Relaxed structures: Sr2AlTaO6

One point defect at a time was put into Sr2AlTaO6: Sr-on-Al antisite; Sr vacancy; Al-on-Ta antisite. The perfect cell has 40 atoms. Its lattice was held, and the atoms relaxed.

A neutral Sr-on-Al antisite in Sr2AlTaO6 (Fm-3m), 40-atom cell, spin-polarized, relaxed in PBEsol (VASP):
40
Lattice="-7.7779 0 0 0 0 7.7779 0 7.7779 0" pbc="T T T"
O -5.798 0.028 0.021
O -7.698 5.77 0.002
Ta -7.771 7.716 0.005
O -3.857 1.913 0.27
O -1.833 3.916 0.299
Sr -5.927 1.867 1.808
Sr -1.841 1.857 1.81
O -7.414 3.84 1.847
O -4.081 4.356 1.8
Sr -1.967 5.798 1.933
Sr -5.916 5.875 1.948
O -3.847 7.57 1.918
O -0.035 0.019 1.97
O -1.778 3.709 3.29
O -4.644 1.733 3.757
O -1.941 0.368 3.883
O -7.553 1.899 3.926
Sr -3.891 3.771 3.931
Ta -0.001 3.861 3.895
O -0.377 5.901 3.858
O -5.94 7.438 3.883
Ta -3.862 7.775 3.89
Al -0.025 7.754 3.884
O -6 4.453 4.022
O -3.657 5.971 4.316
O -7.771 7.739 5.804
O -3.906 0.307 5.897
Sr -5.905 1.818 5.862
Sr -1.814 1.817 5.933
O -0.224 3.863 5.853
Sr -1.888 5.821 5.943
Sr -5.831 5.934 5.874
O -3.211 3.704 6.013
O -5.826 3.8 7.419
O -3.911 5.892 7.494
O -0.014 1.937 7.738
Al -7.747 3.861 7.767
Ta -3.898 3.88 7.773
O -1.965 7.726 7.758
Al -3.882 7.765 7.773

A neutral Sr vacancy in Sr2AlTaO6 (Fm-3m), 40-atom cell, relaxed in PBEsol (VASP):
{"group": "P-43m", "cell": {"a": 7.778}, "sites": [["Al", "4e", 0.2497, 0.2497, 0.7503], ["O", "12i", 0.0059, 0.2563, 0.7437], ["O", "12i", 0.2509, 0.2509, 0.5035], ["Sr", "1b", 0.5, 0.5, 0.5], ["Sr", "3c", 0, 0.5, 0.5], ["Sr", "3d", 0, 0, 0.5], ["Ta", "4e", 0.2446, 0.2446, 0.2446]]}

A neutral Al-on-Ta antisite in Sr2AlTaO6 (Fm-3m), 40-atom cell, spin-polarized, relaxed in PBEsol (VASP):
{"group": "Pm-3m", "cell": {"a": 7.778}, "sites": [["Al", "1a", 0, 0, 0], ["Al", "1b", 0.5, 0.5, 0.5], ["Al", "3d", 0, 0, 0.5], ["O", "6e", 0, 0, 0.2498], ["O", "6f", 0.2537, 0.5, 0.5], ["O", "12h", 0, 0.2448, 0.5], ["Sr", "8g", 0.2443, 0.2443, 0.2443], ["Ta", "3c", 0, 0.5, 0.5]]}
